Relaxed structures: IrO3

In IrO3, every Ir atom was replaced by Ti, V or Mo. Each began in the structure of IrO3, and the atoms and the lattice relaxed within its symmetry.

TiO3 (R-3m), spin-polarized, relaxed in r2SCAN (doubtful):
{"group": "R-3m", "cell": {"a": 5.65, "c": 6.123}, "sites": [["O", "9d", 0, 0.5, 0.5], ["Ti", "3a", 0, 0, 0]]}

TiO3 (R-3m), spin-polarized, relaxed in PBEsol:
{"group": "R-3m", "cell": {"a": 5.62, "c": 6.146}, "sites": [["O", "9d", 0, 0.5, 0.5], ["Ti", "3a", 0, 0, 0]]}

VO3 (R-3m), spin-polarized, unstable to distortion according to a learned potential, relaxed in r2SCAN (doubtful):
{"group": "R-3m", "cell": {"a": 5.188, "c": 6.363}, "sites": [["O", "9d", 0, 0.5, 0.5], ["V", "3a", 0, 0, 0]]}

VO3 (started in R-3m), spin-polarized, unstable to distortion according to a learned potential, relaxed in PBEsol (doubtful):
{"group": "Pm-3m", "cell": {"a": 3.656}, "sites": [["O", "3d", 0, 0, 0.5], ["V", "1a", 0, 0, 0]]}

MoO3 (R-3c), unstable to distortion according to a learned potential, relaxed in r2SCAN (doubtful):
{"group": "R-3c", "cell": {"a": 5.182, "c": 13.132}, "sites": [["Mo", "6b", 0, 0, 0], ["O", "18e", 0, 0.422, 0.25]]}

MoO3 (R-3c), unstable to distortion according to a learned potential, relaxed in PBEsol:
{"group": "R-3c", "cell": {"a": 5.245, "c": 13.125}, "sites": [["Mo", "6b", 0, 0, 0], ["O", "18e", 0, 0.439, 0.25]]}

TiO3 (R-3c), held on the lattice of IrO3, spin-polarized, relaxed in r2SCAN:
{"group": "R-3c", "cell": {"a": 4.807, "c": 12.755}, "sites": [["O", "18e", 0, 0.3382, 0.25], ["Ti", "6b", 0, 0, 0]]}

TiO3 (R-3c), held on the lattice of IrO3, spin-polarized, relaxed in PBEsol:
{"group": "R-3c", "cell": {"a": 4.802, "c": 12.715}, "sites": [["O", "18e", 0, 0.3394, 0.75], ["Ti", "6b", 0, 0, 0]]}
